Relaxed structures: WMoO6

Biaxial strain was applied to WMoO6 in the (010) plane. Positive strain is tensile. Indices refer to the conventional cell of the ordered crystal (Pmm2). The atoms and the rest of the lattice relaxed, so that the only stress is the imposed one.

WMoO6 (Pmm2), -2% biaxial strain in the (010) plane, relaxed in PBEsol (VASP):
{"group": "Pmm2", "cell": {"a": 3.694, "b": 7.55, "c": 3.866}, "sites": [["Mo", "1a", 0, 0, 0.0615], ["O", "1a", 0, 0, 0.507], ["O", "1b", 0, 0.5, 0.4878], ["O", "1c", 0.5, 0, 0.9903], ["O", "1d", 0.5, 0.5, 0.0109], ["O", "2g", 0, 0.249, 0.9982], ["W", "1b", 0, 0.5, 0.9462]]}

WMoO6 (Pmm2), -1% biaxial strain in the (010) plane, relaxed in PBEsol (VASP):
{"group": "Pmm2", "cell": {"a": 3.732, "b": 7.524, "c": 3.905}, "sites": [["Mo", "1a", 0, 0, 0.0682], ["O", "1a", 0, 0, 0.5092], ["O", "1b", 0, 0.5, 0.4854], ["O", "1c", 0.5, 0, 0.0032], ["O", "1d", 0.5, 0.5, 0.9976], ["O", "2g", 0, 0.249, 0.9986], ["W", "1b", 0, 0.5, 0.9392]]}

WMoO6 (Pmm2), +1% biaxial strain in the (010) plane, relaxed in PBEsol (VASP):
{"group": "Pmm2", "cell": {"a": 3.807, "b": 7.471, "c": 3.984}, "sites": [["Mo", "1a", 0, 0, 0.0798], ["O", "1a", 0, 0, 0.5111], ["O", "1b", 0, 0.5, 0.4832], ["O", "1c", 0.5, 0, 0.0237], ["O", "1d", 0.5, 0.5, 0.9771], ["O", "2g", 0, 0.249, 0.9992], ["W", "1b", 0, 0.5, 0.9268]]}

WMoO6 (Pmm2), +2% biaxial strain in the (010) plane, relaxed in PBEsol (VASP):
{"group": "Pmm2", "cell": {"a": 3.845, "b": 7.445, "c": 4.023}, "sites": [["Mo", "1a", 0, 0, 0.0848], ["O", "1a", 0, 0, 0.5111], ["O", "1b", 0, 0.5, 0.4831], ["O", "1c", 0.5, 0, 0.0319], ["O", "1d", 0.5, 0.5, 0.969], ["O", "2g", 0, 0.249, 0.9993], ["W", "1b", 0, 0.5, 0.9213]]}

WMoO6 (Pmm2), +2% biaxial strain in the (010) plane, other dimensions held, relaxed in PBEsol (VASP):
{"group": "Pmm2", "cell": {"a": 3.845, "b": 7.498, "c": 4.023}, "sites": [["Mo", "1a", 0, 0, 0.0797], ["O", "1a", 0, 0, 0.5063], ["O", "1b", 0, 0.5, 0.4879], ["O", "1c", 0.5, 0, 0.0258], ["O", "1d", 0.5, 0.5, 0.9748], ["O", "2g", 0, 0.2491, 0.9995], ["W", "1b", 0, 0.5, 0.9264]]}
